Crystal record: BaSrHf3O8 (Cm)

BaSrHf3O8 was built from Sr2Hf3S8 (C2/m) by replacing 50% of the Sr by Ba in an ordered pattern, then replacing S by O.

Method
Structure relaxed by HSE06 in our DFT code. Relaxed separately: r2SCAN (our DFT code) and the machine-learned potential MACE-MPA-0.

Computing times, on virtual CPUs of a shared AMD EPYC server
Method | k-points | One run
HSE06 (our DFT code) | 3×3×3 | 1.7 min on 1 CPU
r2SCAN (our DFT code) | 4×4×5 | 1.8 min on 1 CPU
r2SCAN+D3(BJ) (our DFT code) | 4×4×5 | 58 s on 1 CPU
HLE17 (VASP) | 4×4×5 | not given
DD-r2SCANH (VASP) | 3×3×3 | not given
MACE-MPA-0 | n/a | under 1 s on 1 CPU
One run is the wall time to compute the 13-atom cell from scratch, at fixed geometry with those k-points, plus any analysis of its bands, orbitals and charges, which differs between methods. One run of DD-r2SCANH (VASP) leaves out the run for its permittivity. Semilocal runs correct the energies, forces and stresses of HSE06 (our DFT code) for a coarse k-mesh, and a single run's time leaves them out.

The HSE06 k-mesh is coarse, which can put its gap about 0.05 eV off.

Structure
The crystal is monoclinic (Cm). Its primitive cell in fractional coordinates:
a, b, c = 6.91, 6.91, 5.495 Å; α, β, γ = 107.91°, 107.91°, 56.59°
O 0.0931 0.0931 0.4034
O 0.9069 0.9069 0.5964
O 0.3992 0.3992 0.5263
O 0.602 0.602 0.4529
O 0.8742 0.3191 0.8918
O 0.1081 0.6902 0.1171
O 0.6902 0.1081 0.1171
O 0.3191 0.8742 0.8918
Ba 0.2838 0.2838 0.8416
Sr 0.7211 0.7211 0.1647
Hf 0.9993 0.9993 0.9987
Hf 0.7393 0.2635 0.4991
Hf 0.2635 0.7393 0.4991

Properties
Band gap (eV): HSE06 gives 5.77, r2SCAN gives 4.73
Formation energy (eV/atom): HSE06 gives −3.434, r2SCAN gives −3.595, MACE-MPA-0 gives −3.531
Volume per atom (Å³): HSE06 gives 15.79, r2SCAN gives 15.77, MACE-MPA-0 gives 16.07
Bulk modulus (GPa): MACE-MPA-0 gives 104
Harmonic-mean electron mass (m_e): r2SCAN gives 0.758
Shear modulus (GPa): MACE-MPA-0 gives 42

In HSE06 the gap is indirect. HLE17 in the program VASP disagrees on the harmonic-mean electron mass, giving 1.892 m_e.

Stability
At 0 K, HSE06 finds no imaginary vibration at the zone centre.